Relaxed structures: Zn2BVAs4

In Zn2BVAs4, one B atom in 4 was replaced by Si or Ge. All runs used one cell of 32 atoms, in which the atoms and the lattice relaxed.

Si substituting for B in Zn2BVAs4 (I-4), 1 in 4, spin-polarized, relaxed in PBEsol (GPAW):
{"group": "I-4", "cell": {"a": 7.644, "c": 21.825}, "sites": [["As", "8g", 0.0022, 0.7454, 0.8152], ["As", "8g", 0.0059, 0.2176, 0.557], ["As", "8g", 0.0115, 0.7178, 0.3067], ["As", "8g", 0.0142, 0.22, 0.0561], ["B", "2a", 0, 0, 0], ["B", "2b", 0, 0, 0.5], ["B", "2c", 0, 0.5, 0.25], ["Si", "2d", 0, 0.5, 0.75], ["V", "8g", 0.2438, 0.7509, 0.3768], ["Zn", "4e", 0, 0, 0.2535], ["Zn", "4f", 0, 0.5, 0.5023], ["Zn", "8g", 0.2339, 0.2558, 0.3782]]}

Ge substituting for B in Zn2BVAs4 (I-4), 1 in 4, spin-polarized, relaxed in PBEsol (GPAW):
{"group": "I-4", "cell": {"a": 7.654, "c": 21.878}, "sites": [["As", "8g", 0.0027, 0.7518, 0.8181], ["As", "8g", 0.005, 0.2173, 0.5571], ["As", "8g", 0.0112, 0.7184, 0.3061], ["As", "8g", 0.0152, 0.2204, 0.0556], ["B", "2a", 0, 0, 0], ["B", "2b", 0, 0, 0.5], ["B", "2c", 0, 0.5, 0.25], ["Ge", "2d", 0, 0.5, 0.75], ["V", "8g", 0.2409, 0.7504, 0.3773], ["Zn", "4e", 0, 0, 0.2532], ["Zn", "4f", 0, 0.5, 0.503], ["Zn", "8g", 0.2306, 0.2575, 0.3789]]}
